Cs3K2LiSb2 (R-3m)

This crystal was modelled from Cs3K2AgSb2 (R-3m) by replacing Ag by Li.

Method
r2SCAN: meta-GGA DFT (our DFT code), gave the structure
PBEsol: plane-wave DFT (our DFT code), relaxed for itself
PBE0: hybrid DFT (VASP), at the r2SCAN geometry

Computing times, on virtual CPUs of a shared AMD EPYC server
Method | k-points | One run
r2SCAN (our DFT code) | 5×5×5 | 65 s on 1 CPU
PBEsol (our DFT code) | 5×5×5 | 27 s on 1 CPU
r2SCAN+D4 (our DFT code) | 5×5×5 | 45 s on 1 CPU
PBE0 (VASP) | 3×3×3 | not given
HSE06 (VASP) | 3×3×3 | not given
One run is the wall time to compute the 8-atom cell from scratch, at fixed geometry with those k-points, plus any analysis of its bands, orbitals and charges, which differs between methods.

Spin-orbit coupling is left out of the properties listed below, though the crystal holds Sb. PBE0 is a global hybrid on PBE. PBE0 typically makes a semiconductor's gap 0.5 eV too wide.

Properties
Property | Method and value
Band gap (eV) | r2SCAN gives 1.50, PBEsol gives 1.03, PBE0 gives 2.19
Formation energy (eV/atom) | r2SCAN gives −0.599, PBEsol gives −0.456
Volume per atom (Å³) | r2SCAN gives 41.98, PBEsol gives 40.25
Mean static permittivity | r2SCAN gives 13.1
Bulk modulus (GPa) | PBEsol gives 13
Harmonic-mean electron mass (m_e) | r2SCAN gives 0.205, PBEsol gives 0.169
Harmonic-mean hole mass (m_e) | r2SCAN gives 1.54, PBEsol gives 1.30
Mean electronic permittivity | r2SCAN gives 5.87
Shear modulus (GPa) | PBEsol gives 7
Debye temperature from elasticity (K) | PBEsol gives 133
Highest TO phonon at Γ (cm⁻¹) | r2SCAN gives 455, PBEsol gives 450

In r2SCAN the gap is indirect; the valence edge is mainly Sb p; the conduction edge is mainly Cs s and Sb s.

Stability
At 0 K, r2SCAN finds no imaginary vibration at the zone centre.

Structure
The crystal is trigonal, R-3m (No. 166, hexagonal axes), with a = 6.278 Å, c = 29.519 Å. Its sites are K 6c (0, 0, 0.2860); Li 3b (0, 0, 1/2); Sb 6c (0, 0, 0.4106); Cs 3a (0, 0, 0), 6c (0, 0, 0.1358).